Relaxed structures: Mn3BiO8

In Mn3BiO8, every Mn atom was replaced by Fe, Co or Cd. Each began in the structure of Mn3BiO8, and the atoms and the lattice relaxed within its symmetry.

Co3BiO8 (R-3m), spin-polarized, relaxed in PBE (VASP):
{"group": "R-3m", "cell": {"a": 5.639, "c": 16.1}, "sites": [["Bi", "3b", 0, 0, 0.5], ["Co", "9e", 0, 0.5, 0], ["O", "6c", 0, 0, 0.2755], ["O", "18h", 0.0211, 0.5105, 0.2686]]}
